Relaxed structures: LiSr3SbO6

In LiSr3SbO6, a fraction x of the Sb atoms was replaced by As. Every composition used one cell of 22 atoms with 2 of these sites, and the atoms and the lattice relaxed.

LiSr3SbO6 (R-3c), relaxed in PBEsol (VASP):
{"group": "R-3c", "cell": {"a": 9.75, "c": 11.196}, "sites": [["Li", "6a", 0, 0, 0.25], ["O", "36f", 0.024, 0.1772, 0.3947], ["Sb", "6b", 0, 0, 0], ["Sr", "18e", 0, 0.3522, 0.25]]}
